Relaxed structures: Ga2TeS

In Ga2TeS, every Ga atom was replaced by Al or Pb. Each began in the structure of Ga2TeS, and the atoms and the lattice relaxed within its symmetry.

Ga2TeS (P4/mmm), unstable to distortion according to a learned potential, relaxed in PBEsol (Quantum ESPRESSO):
{"group": "P4/mmm", "cell": {"a": 3.913, "c": 5.555}, "sites": [["Ga", "1a", 0, 0, 0], ["Ga", "1d", 0.5, 0.5, 0.5], ["S", "1b", 0, 0, 0.5], ["Te", "1c", 0.5, 0.5, 0]]}

Ga2TeS (P4/mmm), unstable to distortion according to a learned potential, relaxed in optB88-vdW (VASP):
{"group": "P4/mmm", "cell": {"a": 3.993, "c": 5.674}, "sites": [["Ga", "1a", 0, 0, 0], ["Ga", "1d", 0.5, 0.5, 0.5], ["S", "1b", 0, 0, 0.5], ["Te", "1c", 0.5, 0.5, 0]]}

Ga2TeS (P4/mmm), unstable to distortion according to a learned potential, relaxed in rSCAN (VASP):
{"group": "P4/mmm", "cell": {"a": 3.951, "c": 5.599}, "sites": [["Ga", "1a", 0, 0, 0], ["Ga", "1d", 0.5, 0.5, 0.5], ["S", "1b", 0, 0, 0.5], ["Te", "1c", 0.5, 0.5, 0]]}

Ga2TeS (P4/mmm), unstable to distortion according to a learned potential, relaxed in WC (SIESTA):
{"group": "P4/mmm", "cell": {"a": 3.946, "c": 5.596}, "sites": [["Ga", "1a", 0, 0, 0], ["Ga", "1d", 0.5, 0.5, 0.5], ["S", "1b", 0, 0, 0.5], ["Te", "1c", 0.5, 0.5, 0]]}

Al2TeS (P4/mmm), unstable to distortion according to a learned potential, relaxed in optB88-vdW (VASP):
{"group": "P4/mmm", "cell": {"a": 3.967, "c": 5.606}, "sites": [["Al", "1a", 0, 0, 0], ["Al", "1d", 0.5, 0.5, 0.5], ["S", "1b", 0, 0, 0.5], ["Te", "1c", 0.5, 0.5, 0]]}

Al2TeS (P4/mmm), unstable to distortion according to a learned potential, relaxed in WC (SIESTA):
{"group": "P4/mmm", "cell": {"a": 3.93, "c": 5.553}, "sites": [["Al", "1a", 0, 0, 0], ["Al", "1d", 0.5, 0.5, 0.5], ["S", "1b", 0, 0, 0.5], ["Te", "1c", 0.5, 0.5, 0]]}

Pb2TeS (P4/mmm), unstable to distortion according to a learned potential, relaxed in optB88-vdW (VASP):
{"group": "P4/mmm", "cell": {"a": 4.46, "c": 6.311}, "sites": [["Pb", "1a", 0, 0, 0], ["Pb", "1d", 0.5, 0.5, 0.5], ["S", "1b", 0, 0, 0.5], ["Te", "1c", 0.5, 0.5, 0]]}

Pb2TeS (P4/mmm), unstable to distortion according to a learned potential, relaxed in rSCAN (VASP):
{"group": "P4/mmm", "cell": {"a": 4.439, "c": 6.28}, "sites": [["Pb", "1a", 0, 0, 0], ["Pb", "1d", 0.5, 0.5, 0.5], ["S", "1b", 0, 0, 0.5], ["Te", "1c", 0.5, 0.5, 0]]}

Pb2TeS (P4/mmm), unstable to distortion according to a learned potential, relaxed in WC (SIESTA):
{"group": "P4/mmm", "cell": {"a": 4.405, "c": 6.231}, "sites": [["Pb", "1a", 0, 0, 0], ["Pb", "1d", 0.5, 0.5, 0.5], ["S", "1b", 0, 0, 0.5], ["Te", "1c", 0.5, 0.5, 0]]}

Al2TeS (P4/mmm), held on the lattice of Ga2TeS, relaxed in r2SCAN (VASP):
{"group": "P4/mmm", "cell": {"a": 3.944, "c": 5.59}, "sites": [["Al", "1a", 0, 0, 0], ["Al", "1d", 0.5, 0.5, 0.5], ["S", "1b", 0, 0, 0.5], ["Te", "1c", 0.5, 0.5, 0]]}

Al2TeS (P4/mmm), held on the lattice of Ga2TeS, relaxed in PBEsol (Quantum ESPRESSO):
{"group": "P4/mmm", "cell": {"a": 3.913, "c": 5.555}, "sites": [["Al", "1a", 0, 0, 0], ["Al", "1d", 0.5, 0.5, 0.5], ["S", "1b", 0, 0, 0.5], ["Te", "1c", 0.5, 0.5, 0]]}

Al2TeS (P4/mmm), held on the lattice of Ga2TeS, relaxed in optB88-vdW (VASP):
{"group": "P4/mmm", "cell": {"a": 3.993, "c": 5.674}, "sites": [["Al", "1a", 0, 0, 0], ["Al", "1d", 0.5, 0.5, 0.5], ["S", "1b", 0, 0, 0.5], ["Te", "1c", 0.5, 0.5, 0]]}

Al2TeS (P4/mmm), held on the lattice of Ga2TeS, relaxed in WC (SIESTA):
{"group": "P4/mmm", "cell": {"a": 3.947, "c": 5.595}, "sites": [["Al", "1a", 0, 0, 0], ["Al", "1d", 0.5, 0.5, 0.5], ["S", "1b", 0, 0, 0.5], ["Te", "1c", 0.5, 0.5, 0]]}
